Relaxed structures: In5P2As3

In In5P2As3, every In atom was replaced by Al or Ga. Each began in the structure of In5P2As3, and the atoms and the lattice relaxed within its symmetry.

Al5P2As3 (I-4m2), relaxed in PBEsol (VASP):
{"group": "I-4m2", "cell": {"a": 3.96, "c": 27.932}, "sites": [["Al", "2c", 0, 0.5, 0.25], ["Al", "4f", 0, 0.5, 0.0515], ["Al", "4f", 0, 0.5, 0.6545], ["As", "2a", 0, 0, 0], ["As", "4e", 0, 0, 0.397], ["P", "4e", 0, 0, 0.2023]]}

Ga5P2As3 (I-4m2), relaxed in r2SCAN (VASP):
{"group": "I-4m2", "cell": {"a": 3.948, "c": 27.849}, "sites": [["As", "2b", 0, 0, 0.5], ["As", "4e", 0, 0, 0.1028], ["Ga", "2d", 0, 0.5, 0.75], ["Ga", "4f", 0, 0.5, 0.1542], ["Ga", "4f", 0, 0.5, 0.5514], ["P", "4e", 0, 0, 0.2979]]}

Ga5P2As3 (I-4m2), relaxed in PBEsol (VASP):
{"group": "I-4m2", "cell": {"a": 3.943, "c": 27.797}, "sites": [["As", "2b", 0, 0, 0.5], ["As", "4e", 0, 0, 0.103], ["Ga", "2d", 0, 0.5, 0.75], ["Ga", "4f", 0, 0.5, 0.1545], ["Ga", "4f", 0, 0.5, 0.5515], ["P", "4e", 0, 0, 0.2978]]}

Ga5P2As3 (I-4m2), held on the lattice of In5P2As3, relaxed in r2SCAN (VASP):
{"group": "I-4m2", "cell": {"a": 4.265, "c": 30.088}, "sites": [["As", "2b", 0, 0, 0.5], ["As", "4e", 0, 0, 0.1028], ["Ga", "2d", 0, 0.5, 0.75], ["Ga", "4f", 0, 0.5, 0.1541], ["Ga", "4f", 0, 0.5, 0.5515], ["P", "4e", 0, 0, 0.2979]]}

Ga5P2As3 (I-4m2), held on the lattice of In5P2As3, relaxed in PBEsol (VASP):
{"group": "I-4m2", "cell": {"a": 4.252, "c": 29.962}, "sites": [["As", "2b", 0, 0, 0.5], ["As", "4e", 0, 0, 0.103], ["Ga", "2d", 0, 0.5, 0.75], ["Ga", "4f", 0, 0.5, 0.1543], ["Ga", "4f", 0, 0.5, 0.5516], ["P", "4e", 0, 0, 0.2978]]}
